Crystal record: Bi7PS12 (Pm)

This crystal was modelled from Sb2S3 (Pmn21) by replacing 12.5% of the Sb by P in an ordered pattern, then replacing Sb by Bi.

Structure relaxed by HSE06+D3 in the program VASP. Also run on that structure: G0W0@PBEsol (VASP). Relaxed separately: r2SCAN+D3(BJ) (VASP).

Computing times, on virtual CPUs of a shared AMD EPYC server
Method | k-points | One run
HSE06+D3 (VASP) | 4×1×1 | not given
r2SCAN+D3(BJ) (VASP) | 6×2×2 | not given
B3LYP (PySCF) | 3×1×1 | 37 min on 1 CPU
G0W0@PBEsol (VASP) | 5×2×2 | not given
One run is the wall time to compute the 20-atom cell from scratch, at fixed geometry with those k-points, plus any analysis of its bands, orbitals and charges, which differs between methods. Semilocal runs correct the energies, forces and stresses of HSE06+D3 (VASP) for a coarse k-mesh, and a single run's time leaves them out.

A machine-learned potential finds that this structure, once disturbed, distorts and gains at least 12 meV per atom. The G0W0@PBEsol gap is rough, as its basis and k-mesh aren't fully converged. Spin-orbit coupling is left out of the properties listed below, though the crystal holds Bi. The formation energy's elemental references include orthorhombic P and the S8 molecule. HSE06+D3 (VASP): In tests on layered crystals, this functional mostly had a layer's own lattice within 1%, but put the layers 2 to 3% too far apart. The HSE06+D3 k-mesh is coarse, which can put its gap about 0.1 eV off.

The crystal is monoclinic (Pm). Its primitive cell in extended XYZ format, in Å:
20
Lattice="3.8891 0 0 0 11.3806 0.1085 0 0.1068 11.1637" pbc="T T T"
S 0 1.459 4.508
S 1.945 10.085 10.282
S 0 3.348 1.072
S 1.945 8.007 6.691
S 0 5.307 8.562
S 1.945 6.086 3.151
S 0 7.045 0.287
S 1.945 4.217 5.905
S 0 9.072 3.802
S 1.945 2.324 9.367
S 0 11.03 7.366
S 1.945 0.716 1.626
P 0 1.376 0.442
Bi 1.945 10.327 5.598
Bi 0 2.928 7.354
Bi 1.945 8.257 1.61
Bi 0 6.737 4.975
Bi 1.945 4.695 10.308
Bi 0 8.914 9.008
Bi 1.945 2.874 3.491

Band gap (eV): HSE06+D3 gives 1.36, G0W0@PBEsol gives 1.18, r2SCAN+D3(BJ) gives 0.89
Formation energy (eV/atom): r2SCAN+D3(BJ) gives −0.427
Volume per atom (Å³): HSE06+D3 gives 24.70, r2SCAN+D3(BJ) gives 24.64
Harmonic-mean electron mass (m_e): r2SCAN+D3(BJ) gives 0.719

In HSE06+D3 the gap is indirect. The hybrid B3LYP in the program PySCF disagrees on the band gap, giving 1.86 eV.